CaV2O5 (Pmmn)

The starting structure is Materials Project mp-19305.

Method
VASP relaxed the atoms and the lattice in PBE+U, with PBE PAW potentials (O, Ca_pv, V_pv), a 520 eV cutoff, Gaussian smearing of 0.05 eV, U = 3.25 eV on V d and 6×2×5 k-points along the computed cell's own vectors. r2SCAN was run once at that geometry, with no U, from the same starting spins. The spins are collinear and spin–orbit coupling is left out, so no moment has an orbital part. An atom's moment is the part within a sphere round it, so the atoms' moments needn't add up to the cell's. In a test, such moments on V to Ni lay typically 0.2 to 0.4 μB from measured ordered moments. In a test, a search of spin orders like the one below ended with antiparallel spins for three in four known antiferromagnets, and with parallel ones for seven in eight ferromagnets.

Computing times, on virtual CPUs of a shared Intel Xeon server
Method | k-points | Work | Runs | Total CPU time
PBE+U (VASP) | 6×2×5 | 1 cell of 16 atoms, relaxed | 7 | 90 min
r2SCAN (VASP) | 6×2×5 | 1 cell of 16 atoms, fixed geometry | 1 | 30 min
A total includes any relaxation, mostly from another method's geometry, and further runs for band edges, spin states, other properties or references, whose cells and meshes can differ.

The PBE+U formation energy is against the pure elements, each relaxed by the same method but with no U on V. It includes the fitted corrections of Wang et al. (2021) that the Materials Project uses: −0.687 eV for each O and −1.700 eV for each V. In a test on known compounds, such values lay typically 0.05 eV per atom from measured enthalpies, and over 0.18 in one case of ten. It doesn't show whether the crystal is stable against other compounds.

Structure
The crystal is orthorhombic (Pmmn). Its 16-atom cell in fractional coordinates:
a, b, c = 3.607, 11.574, 5.068 Å; α, β, γ = 90°, 90°, 90°
O 0.5 0.5 0.5562
O 0 0 0.4438
O 0.5 0.8242 0.4565
O 0 0.6758 0.5435
O 0.5 0.1758 0.4565
O 0 0.3242 0.5435
O 0 0.1224 0.9312
O 0.5 0.3776 0.0688
O 0.5 0.6224 0.0688
O 0 0.8776 0.9312
Ca 0.5 0 0.148
Ca 0 0.5 0.852
V 0 0.8478 0.6049
V 0.5 0.6522 0.3951
V 0.5 0.3478 0.3951
V 0 0.1522 0.6049

Spin moments in μB, in the same order of atoms:
PBE+U: 0.00 0.00 −0.01 −0.01 0.01 0.01 0.08 0.08 −0.08 −0.08 0.00 0.00 1.04 1.04 −1.04 −1.04
r2SCAN: 0.00 0.00 −0.01 −0.01 0.01 0.01 0.09 0.09 −0.09 −0.09 0.00 0.00 1.01 1.01 −1.01 −1.01

Results
Property | Method and value
Net spin moment of the 16-atom cell | PBE+U gives 0.00 μB, r2SCAN gives 0.00 μB
Formation energy | PBE+U gives −2.808 eV/atom
Volume | PBE+U gives 13.22 Å³ per atom

In PBE+U the state given has antiparallel spins that cancel, and a gap at the computed k-points. Its spins started with sizes of 3 μB on V. The crystal was first relaxed from a start with parallel spins, and two other patterns of signs were then tried at that geometry. The lower lay 10 meV per atom of V below the first state, so it was relaxed in its turn and is the one given. The first had parallel spins, with a net moment of 4.00 μB for this cell. An order that wasn't tried may lie lower. The relaxation kept the symmetry of the atoms and their starting spins. Any distortions of under 0.02 Å were then averaged out.

Experiment
The measured lattice constant a is 3.6 Å (quoted by Spitaler, 2006), while PBE+U gives 3.607 Å. The measured lattice constant c is 4.89 Å (quoted by Spitaler, 2006), while PBE+U gives 5.068 Å. The measured lattice constant b is 11.35 Å (quoted by Spitaler, 2006), while PBE+U gives 11.574 Å.